Relaxed structures: GeSn6C

Biaxial strain was applied to GeSn6C in the (0001) plane. Positive strain is tensile. Indices refer to the conventional cell of the ordered crystal (P3m1). The atoms and the rest of the lattice relaxed, so that the only stress is the imposed one.

GeSn6C (P3m1), relaxed in HSE03:
{"group": "P3m1", "cell": {"a": 4.278, "c": 14.431}, "sites": [["C", "1b", "1/3", "2/3", 0.2137], ["Ge", "1c", "2/3", "1/3", 0.7918], ["Sn", "1b", "1/3", "2/3", 0.0613], ["Sn", "1b", "1/3", "2/3", 0.5315], ["Sn", "1b", "1/3", "2/3", 0.7276], ["Sn", "1c", "2/3", "1/3", 0.2504], ["Sn", "1c", "2/3", "1/3", 0.449], ["Sn", "1c", "2/3", "1/3", 0.9746]]}

GeSn6C (P3m1), -1.2% biaxial strain in the (0001) plane, relaxed in r2SCAN:
{"group": "P3m1", "cell": {"a": 4.228, "c": 14.532}, "sites": [["C", "1b", "1/3", "2/3", 0.2136], ["Ge", "1c", "2/3", "1/3", 0.793], ["Sn", "1b", "1/3", "2/3", 0.0617], ["Sn", "1b", "1/3", "2/3", 0.5334], ["Sn", "1b", "1/3", "2/3", 0.728], ["Sn", "1c", "2/3", "1/3", 0.2494], ["Sn", "1c", "2/3", "1/3", 0.447], ["Sn", "1c", "2/3", "1/3", 0.9741]]}

GeSn6C (P3m1), -1.2% biaxial strain in the (0001) plane, relaxed in PBEsol:
{"group": "P3m1", "cell": {"a": 4.189, "c": 14.556}, "sites": [["C", "1b", "1/3", "2/3", 0.2151], ["Ge", "1c", "2/3", "1/3", 0.7934], ["Sn", "1b", "1/3", "2/3", 0.0646], ["Sn", "1b", "1/3", "2/3", 0.5338], ["Sn", "1b", "1/3", "2/3", 0.727], ["Sn", "1c", "2/3", "1/3", 0.2479], ["Sn", "1c", "2/3", "1/3", 0.4447], ["Sn", "1c", "2/3", "1/3", 0.9735]]}

GeSn6C (P3m1), -1.2% biaxial strain in the (0001) plane, relaxed in HSE06:
{"group": "P3m1", "cell": {"a": 4.221, "c": 14.475}, "sites": [["C", "1b", "1/3", "2/3", 0.2137], ["Ge", "1c", "2/3", "1/3", 0.7924], ["Sn", "1b", "1/3", "2/3", 0.062], ["Sn", "1b", "1/3", "2/3", 0.5324], ["Sn", "1b", "1/3", "2/3", 0.727], ["Sn", "1c", "2/3", "1/3", 0.2506], ["Sn", "1c", "2/3", "1/3", 0.4479], ["Sn", "1c", "2/3", "1/3", 0.9739]]}

GeSn6C (P3m1), -1.2% biaxial strain in the (0001) plane, relaxed in HSE03:
{"group": "P3m1", "cell": {"a": 4.227, "c": 14.509}, "sites": [["C", "1b", "1/3", "2/3", 0.2137], ["Ge", "1c", "2/3", "1/3", 0.7926], ["Sn", "1b", "1/3", "2/3", 0.0621], ["Sn", "1b", "1/3", "2/3", 0.5326], ["Sn", "1b", "1/3", "2/3", 0.7272], ["Sn", "1c", "2/3", "1/3", 0.2502], ["Sn", "1c", "2/3", "1/3", 0.4476], ["Sn", "1c", "2/3", "1/3", 0.974]]}

GeSn6C (P3m1), +1.2% biaxial strain in the (0001) plane, relaxed in r2SCAN:
{"group": "P3m1", "cell": {"a": 4.331, "c": 14.363}, "sites": [["C", "1b", "1/3", "2/3", 0.2136], ["Ge", "1c", "2/3", "1/3", 0.7913], ["Sn", "1b", "1/3", "2/3", 0.0598], ["Sn", "1b", "1/3", "2/3", 0.5309], ["Sn", "1b", "1/3", "2/3", 0.7285], ["Sn", "1c", "2/3", "1/3", 0.2505], ["Sn", "1c", "2/3", "1/3", 0.4502], ["Sn", "1c", "2/3", "1/3", 0.9752]]}

GeSn6C (P3m1), +1.2% biaxial strain in the (0001) plane, relaxed in PBEsol:
{"group": "P3m1", "cell": {"a": 4.291, "c": 14.37}, "sites": [["C", "1b", "1/3", "2/3", 0.2153], ["Ge", "1c", "2/3", "1/3", 0.7919], ["Sn", "1b", "1/3", "2/3", 0.0627], ["Sn", "1b", "1/3", "2/3", 0.5319], ["Sn", "1b", "1/3", "2/3", 0.7282], ["Sn", "1c", "2/3", "1/3", 0.2477], ["Sn", "1c", "2/3", "1/3", 0.4472], ["Sn", "1c", "2/3", "1/3", 0.9751]]}

GeSn6C (P3m1), +1.2% biaxial strain in the (0001) plane, relaxed in HSE06:
{"group": "P3m1", "cell": {"a": 4.323, "c": 14.32}, "sites": [["C", "1b", "1/3", "2/3", 0.2137], ["Ge", "1c", "2/3", "1/3", 0.7909], ["Sn", "1b", "1/3", "2/3", 0.0602], ["Sn", "1b", "1/3", "2/3", 0.5302], ["Sn", "1b", "1/3", "2/3", 0.7278], ["Sn", "1c", "2/3", "1/3", 0.2512], ["Sn", "1c", "2/3", "1/3", 0.4508], ["Sn", "1c", "2/3", "1/3", 0.9751]]}

GeSn6C (P3m1), +1.2% biaxial strain in the (0001) plane, relaxed in HSE03:
{"group": "P3m1", "cell": {"a": 4.33, "c": 14.357}, "sites": [["C", "1b", "1/3", "2/3", 0.2137], ["Ge", "1c", "2/3", "1/3", 0.7911], ["Sn", "1b", "1/3", "2/3", 0.0605], ["Sn", "1b", "1/3", "2/3", 0.5305], ["Sn", "1b", "1/3", "2/3", 0.728], ["Sn", "1c", "2/3", "1/3", 0.2507], ["Sn", "1c", "2/3", "1/3", 0.4503], ["Sn", "1c", "2/3", "1/3", 0.9752]]}

GeSn6C (P3m1), +2.4% biaxial strain in the (0001) plane, relaxed in r2SCAN:
{"group": "P3m1", "cell": {"a": 4.382, "c": 14.287}, "sites": [["C", "1b", "1/3", "2/3", 0.2137], ["Ge", "1c", "2/3", "1/3", 0.7905], ["Sn", "1b", "1/3", "2/3", 0.0591], ["Sn", "1b", "1/3", "2/3", 0.5297], ["Sn", "1b", "1/3", "2/3", 0.7287], ["Sn", "1c", "2/3", "1/3", 0.2509], ["Sn", "1c", "2/3", "1/3", 0.4517], ["Sn", "1c", "2/3", "1/3", 0.9757]]}

GeSn6C (P3m1), +2.4% biaxial strain in the (0001) plane, relaxed in PBEsol:
{"group": "P3m1", "cell": {"a": 4.342, "c": 14.275}, "sites": [["C", "1b", "1/3", "2/3", 0.2155], ["Ge", "1c", "2/3", "1/3", 0.7911], ["Sn", "1b", "1/3", "2/3", 0.0619], ["Sn", "1b", "1/3", "2/3", 0.5306], ["Sn", "1b", "1/3", "2/3", 0.7285], ["Sn", "1c", "2/3", "1/3", 0.2481], ["Sn", "1c", "2/3", "1/3", 0.4487], ["Sn", "1c", "2/3", "1/3", 0.9757]]}

GeSn6C (P3m1), +2.4% biaxial strain in the (0001) plane, relaxed in HSE06:
{"group": "P3m1", "cell": {"a": 4.374, "c": 14.251}, "sites": [["C", "1b", "1/3", "2/3", 0.2137], ["Ge", "1c", "2/3", "1/3", 0.7902], ["Sn", "1b", "1/3", "2/3", 0.0594], ["Sn", "1b", "1/3", "2/3", 0.5291], ["Sn", "1b", "1/3", "2/3", 0.7281], ["Sn", "1c", "2/3", "1/3", 0.2516], ["Sn", "1c", "2/3", "1/3", 0.4523], ["Sn", "1c", "2/3", "1/3", 0.9757]]}

GeSn6C (P3m1), +2.4% biaxial strain in the (0001) plane, relaxed in HSE03:
{"group": "P3m1", "cell": {"a": 4.381, "c": 14.285}, "sites": [["C", "1b", "1/3", "2/3", 0.2137], ["Ge", "1c", "2/3", "1/3", 0.7904], ["Sn", "1b", "1/3", "2/3", 0.0596], ["Sn", "1b", "1/3", "2/3", 0.5293], ["Sn", "1b", "1/3", "2/3", 0.7282], ["Sn", "1c", "2/3", "1/3", 0.2511], ["Sn", "1c", "2/3", "1/3", 0.4518], ["Sn", "1c", "2/3", "1/3", 0.9758]]}

GeSn6C (P3m1), +2.4% biaxial strain in the (0001) plane, other dimensions held, relaxed in r2SCAN:
{"group": "P3m1", "cell": {"a": 4.382, "c": 14.445}, "sites": [["C", "1b", "1/3", "2/3", 0.2128], ["Ge", "1c", "2/3", "1/3", 0.7912], ["Sn", "1b", "1/3", "2/3", 0.0594], ["Sn", "1b", "1/3", "2/3", 0.5303], ["Sn", "1b", "1/3", "2/3", 0.7286], ["Sn", "1c", "2/3", "1/3", 0.2508], ["Sn", "1c", "2/3", "1/3", 0.4512], ["Sn", "1c", "2/3", "1/3", 0.9756]]}

GeSn6C (P3m1), +2.4% biaxial strain in the (0001) plane, other dimensions held, relaxed in PBEsol:
{"group": "P3m1", "cell": {"a": 4.342, "c": 14.462}, "sites": [["C", "1b", "1/3", "2/3", 0.2144], ["Ge", "1c", "2/3", "1/3", 0.7919], ["Sn", "1b", "1/3", "2/3", 0.0623], ["Sn", "1b", "1/3", "2/3", 0.5314], ["Sn", "1b", "1/3", "2/3", 0.7285], ["Sn", "1c", "2/3", "1/3", 0.2479], ["Sn", "1c", "2/3", "1/3", 0.4482], ["Sn", "1c", "2/3", "1/3", 0.9755]]}

GeSn6C (P3m1), +2.4% biaxial strain in the (0001) plane, other dimensions held, relaxed in HSE06:
{"group": "P3m1", "cell": {"a": 4.374, "c": 14.394}, "sites": [["C", "1b", "1/3", "2/3", 0.213], ["Ge", "1c", "2/3", "1/3", 0.7908], ["Sn", "1b", "1/3", "2/3", 0.0597], ["Sn", "1b", "1/3", "2/3", 0.5296], ["Sn", "1b", "1/3", "2/3", 0.728], ["Sn", "1c", "2/3", "1/3", 0.2515], ["Sn", "1c", "2/3", "1/3", 0.4519], ["Sn", "1c", "2/3", "1/3", 0.9756]]}

GeSn6C (P3m1), +2.4% biaxial strain in the (0001) plane, other dimensions held, relaxed in HSE03:
{"group": "P3m1", "cell": {"a": 4.381, "c": 14.428}, "sites": [["C", "1b", "1/3", "2/3", 0.213], ["Ge", "1c", "2/3", "1/3", 0.791], ["Sn", "1b", "1/3", "2/3", 0.06], ["Sn", "1b", "1/3", "2/3", 0.5298], ["Sn", "1b", "1/3", "2/3", 0.7282], ["Sn", "1c", "2/3", "1/3", 0.251], ["Sn", "1c", "2/3", "1/3", 0.4514], ["Sn", "1c", "2/3", "1/3", 0.9757]]}
